Computed properties of TiNbMoAl (P4mm)

The starting structure is a calculated one from the Alexandria database (agm005210158).

r2SCAN: meta-GGA DFT (our DFT code), gave the structure
HSE06: hybrid DFT (our DFT code), relaxed for itself

Computing times, on virtual CPUs of a shared AMD EPYC server
Method | k-points | One run
r2SCAN (our DFT code) | 12×12×7 | 49 s on 1 CPU
LAK (VASP) | 12×12×7 | not given
HSEsol (our DFT code) | 10×10×6 | 50 s on 4 CPUs
HSE06 (our DFT code) | 10×10×6 | 42 s on 4 CPUs
One run is the wall time to compute the 4-atom cell from scratch, at fixed geometry with those k-points, plus any analysis of its bands, orbitals and charges, which differs between methods.

The plasma energy is the unscreened one, from the bands' slopes on the Fermi surface, which was sampled on a fine grid of its own, and not on the k-mesh. It is not the plasmon's energy, which is shifted by transitions between bands. Among metals that have been measured, Drude fits to optical data mostly come within 10% of such values for simple and noble metals. They are up to about 40% lower for transition metals and their compounds, and lower still for strongly correlated ones. The mean over directions is a root mean square. The resistivity is only the part that phonons cause in a perfect, ordered crystal, by the Boltzmann equation with harmonic phonons and no thermal expansion. In tests, half of 74 compounds measured 1.1 to 2 times r2SCAN's value, or 1.2 to 2.1 times PBEsol's, in part from their defects. A quarter measured more, carbides often several times as much, and a few about a third less than was computed. The mean over directions is the inverse of the mean conductivity, and is near a polycrystal's value. HSE06 tends to make a metal's bands too wide and its moments too large, so a GGA is often nearer to measurement.

The crystal is tetragonal (P4mm). Its primitive cell in fractional coordinates:
a, b, c = 3.269, 3.269, 6.14 Å; α, β, γ = 90°, 90°, 90°
Al 0.5 0.5 0.7422
Ti 0 0 0.0006
Nb 0 0 0.476
Mo 0.5 0.5 0.2343

Property | r2SCAN | HSE06
Formation energy (eV/atom) | −0.317 | −0.339
Volume per atom (Å³) | 16.40 | 16.27
Resistivity from phonons at 300 K (mean over directions), in μΩ cm | 30.2 | n/a
Drude plasma energy (mean over directions), in eV | 2.87 | n/a

It has no band gap in r2SCAN, and the states at the Fermi level are mainly Nb d and Ti d. It has none in HSEsol or HSE06 either.

At 0 K, r2SCAN finds no imaginary vibration in a supercell of 128 atoms.